Relaxed structures from a DFT study of β-Ga2O3 (C2/m) with Sb on 8.33% of the Ga sites (3.2×10²¹ cm⁻³); periodic array of neutral dopants, site beside 6 O, at the undoped r2SCAN lattice

They can include metastable forms, forms that only their symmetry keeps from distorting, and reference structures, such as a clean host or a free molecule. Many lattices were held, and may come from another functional.

A doped cell (11 Ga, 18 O and 1 Sb atoms), relaxed in r2SCAN on the undoped crystal's lattice:
30
Lattice="-1.3886 0 5.6408 6.1282 4.5596 0.0024 -6.1282 4.5596 -0.0024" pbc="T T T"
O 1.95 3.04 0.328
O -4.072 4.56 0.296
O 2.056 6.079 0.298
Ga -2.187 1.571 1.016
Ga -2.187 4.508 1.016
Sb -2.183 7.599 1.243
O -0.003 7.599 1.277
O -0.287 1.479 1.416
O -0.287 4.601 1.416
Ga 0.641 3.04 1.673
Ga -5.275 4.594 1.691
Ga 0.853 6.045 1.694
O -2.559 3.04 2.186
O 3.319 4.868 2.328
O -2.809 5.771 2.325
O 1.206 3.04 3.432
O -4.997 4.541 3.477
O 1.132 6.098 3.48
Ga -2.098 3.04 3.954
Ga 4.015 4.623 4.005
Ga -2.113 6.016 4.002
O -1.173 7.599 4.115
O -1.084 1.544 4.292
O -1.084 4.536 4.292
Ga 0.808 1.514 4.583
Ga 0.808 4.566 4.583
Ga 0.749 7.599 4.607
O -3.403 3.04 5.281
O 2.691 4.622 5.3
O -3.437 6.018 5.298

A doped cell (11 Ga, 18 O and 1 Sb atoms), relaxed in r2SCAN on the undoped crystal's lattice:
30
Lattice="-1.3886 0 5.6408 6.1282 4.5596 0.0024 -6.1282 4.5596 -0.0024" pbc="T T T"
O 2.279 3.028 0.132
O -4.122 4.55 0.356
O 2.007 6.069 0.359
Ga -2.174 7.587 1.034
Ga -2.295 4.601 1.062
Ga 3.832 6.018 1.066
O -0.302 7.589 1.349
Sb 0.502 3.03 1.368
O -0.502 1.276 1.685
Ga -5.405 4.496 1.69
O -0.503 4.784 1.688
Ga 0.724 6.123 1.694
O -2.572 3.03 2.233
O 3.428 4.497 2.215
O -2.701 6.119 2.213
O 1.113 3.029 3.268
O -4.896 4.51 3.45
O 1.232 6.108 3.454
Ga 4.073 4.569 3.942
Ga -2.053 6.05 3.939
Ga -2.095 3.031 4.011
O -1.071 7.59 4.214
O -1.074 1.518 4.37
O -1.074 4.541 4.372
Ga 0.888 1.519 4.497
Ga 0.89 4.538 4.499
Ga 0.818 7.59 4.628
O -3.381 6.006 5.246
O -3.422 3.03 5.345
O 2.747 4.612 5.25
